Relaxed structures: CO2

Hydrostatic pressure was applied to CO2. The atoms and the lattice relaxed at each pressure.

CO2 (Pnma), at 0.5 GPa, relaxed in HSE06+D3 (VASP):
{"group": "Pnma", "cell": {"a": 8.991, "b": 5.185, "c": 3.715}, "sites": [["C", "4c", 0.1325, 0.25, 0.9689], ["O", "4c", 0.0259, 0.25, 0.7919], ["O", "4c", 0.2391, 0.25, 0.1458]]}

CO2 (Pnma), at 0.5 GPa, relaxed in rev-vdW-DF2 (VASP):
{"group": "Pnma", "cell": {"a": 8.868, "b": 5.05, "c": 3.659}, "sites": [["C", "4c", 0.1318, 0.25, 0.9704], ["O", "4c", 0.0232, 0.25, 0.7864], ["O", "4c", 0.2403, 0.25, 0.1544]]}

CO2 (Pnma), at 0.5 GPa, relaxed in r2SCAN+D3(BJ) (VASP):
{"group": "Pnma", "cell": {"a": 8.79, "b": 4.966, "c": 3.593}, "sites": [["C", "4c", 0.1315, 0.25, 0.9704], ["O", "4c", 0.0225, 0.25, 0.7849], ["O", "4c", 0.2405, 0.25, 0.1558]]}

CO2 (Pnma), at 1 GPa, relaxed in HSE06+D3 (VASP):
{"group": "Pnma", "cell": {"a": 8.862, "b": 5.106, "c": 3.664}, "sites": [["C", "4c", 0.1322, 0.25, 0.9682], ["O", "4c", 0.0242, 0.25, 0.7884], ["O", "4c", 0.2402, 0.25, 0.1479]]}

CO2 (Pnma), at 1 GPa, relaxed in rev-vdW-DF2 (VASP):
{"group": "Pnma", "cell": {"a": 8.801, "b": 4.985, "c": 3.592}, "sites": [["C", "4c", 0.1313, 0.25, 0.9686], ["O", "4c", 0.0216, 0.25, 0.7827], ["O", "4c", 0.2411, 0.25, 0.1545]]}

CO2 (Pnma), at 1 GPa, relaxed in r2SCAN+D3(BJ) (VASP):
{"group": "Pnma", "cell": {"a": 8.71, "b": 4.918, "c": 3.549}, "sites": [["C", "4c", 0.1313, 0.25, 0.9702], ["O", "4c", 0.0212, 0.25, 0.7827], ["O", "4c", 0.2414, 0.25, 0.1575]]}

CO2 (Pnma), at 1.5 GPa, relaxed in HSE06+D3 (VASP):
{"group": "Pnma", "cell": {"a": 8.786, "b": 5.039, "c": 3.614}, "sites": [["C", "4c", 0.1317, 0.25, 0.9676], ["O", "4c", 0.0227, 0.25, 0.7856], ["O", "4c", 0.2407, 0.25, 0.1493]]}

CO2 (Pnma), at 1.5 GPa, relaxed in rev-vdW-DF2 (VASP):
{"group": "Pnma", "cell": {"a": 8.719, "b": 4.928, "c": 3.555}, "sites": [["C", "4c", 0.1312, 0.25, 0.9689], ["O", "4c", 0.0206, 0.25, 0.7805], ["O", "4c", 0.2418, 0.25, 0.1571]]}

CO2 (Pnma), at 1.5 GPa, relaxed in r2SCAN+D3(BJ) (VASP):
{"group": "Pnma", "cell": {"a": 8.652, "b": 4.876, "c": 3.51}, "sites": [["C", "4c", 0.1312, 0.25, 0.9699], ["O", "4c", 0.0203, 0.25, 0.7809], ["O", "4c", 0.2422, 0.25, 0.1586]]}

CO2 (Pnma), at 2 GPa, relaxed in rev-vdW-DF2 (VASP) (doubtful: two programs disagree under rev-vdW-DF2):
{"group": "Pnma", "cell": {"a": 8.666, "b": 4.883, "c": 3.515}, "sites": [["C", "4c", 0.1314, 0.25, 0.9683], ["O", "4c", 0.02, 0.25, 0.7785], ["O", "4c", 0.2429, 0.25, 0.158]]}

CO2 (Pnma), at 2 GPa, relaxed in r2SCAN+D3(BJ) (VASP) (doubtful: two programs disagree under rev-vdW-DF2):
{"group": "Pnma", "cell": {"a": 8.598, "b": 4.838, "c": 3.479}, "sites": [["C", "4c", 0.1311, 0.25, 0.9698], ["O", "4c", 0.0195, 0.25, 0.7792], ["O", "4c", 0.2428, 0.25, 0.1602]]}
